Crystal record: Sb3P5O14 (P-1)

Sb3P5O14 was derived from Bi4O7 (P-1) by replacing 37.5% of the Bi by Sb in an ordered pattern, then replacing Bi by P.

Method
Structure relaxed by PBEsol in the program VASP. Also run on that structure: G0W0@PBEsol (VASP), r2SCAN (VASP) and HLE17 (VASP).

Computing times, on virtual CPUs of a shared Intel Xeon server
Method | k-points | One run
PBEsol (VASP) | 4×4×3 | 2.4 min on 4 CPUs
r2SCAN (VASP) | 4×4×3 | 6.2 min on 4 CPUs
HLE17 (VASP) | 4×4×3 | 6.9 min on 4 CPUs
r2SCAN0 (VASP) | 2×2×2 | 5.1 min on 16 CPUs
HSE06 (VASP) | 2×2×2 | 5 min on 16 CPUs
G0W0@PBEsol (VASP) | 2×2×2 | 61 min on 16 CPUs
One run is the wall time to compute the 22-atom cell from scratch, at fixed geometry with those k-points, plus any analysis of its bands, orbitals and charges, which differs between methods.

An atom moved by 1.9 Å as the cell relaxed, so its bonds may not be those that it was built with. The cell's proportions changed by 44% as it relaxed. The G0W0@PBEsol gap is rough, as its basis and k-mesh aren't fully converged. Spin-orbit coupling is left out of the properties listed below, though the crystal holds Sb. The formation energy's elemental references include orthorhombic P. HLE17 is the meta-GGA TPSS with its exchange raised by a quarter and its correlation halved, for band gaps.

Structure
The crystal is triclinic, P-1 (No. 2), with a = 6.518 Å, b = 6.725 Å, c = 8.206 Å, α = 79.5°, β = 83.3°, γ = 84.1°. Its sites are O 2i (0.094, 0.703, 0.054), 2i (0.762, 0.568, 0.107), 2i (0.131, 0.038, 0.769), 2i (0.101, 0.360, 0.170), 2i (0.277, 0.053, 0.066), 2i (0.474, 0.278, 0.635), 2i (0.397, 0.096, 0.408); Sb 1a (0, 0, 0), 2i (0.160, 0.327, 0.681); P 1c (0, 1/2, 0), 2i (0.597, 0.154, 0.502), 2i (0.329, 0.269, 0.088).

Properties
Band gap (eV): PBEsol gives 2.44, G0W0@PBEsol gives 4.68, r2SCAN gives 2.90, HLE17 gives 2.84
Formation energy (eV/atom): PBEsol gives −1.521
Volume per atom (Å³): PBEsol gives 15.91

In PBEsol the gap is indirect; the valence edge is mainly O p and P p. The machine-learned potential SevenNet-l3i5+D3(BJ) has no result, as it relaxes the crystal to another structure.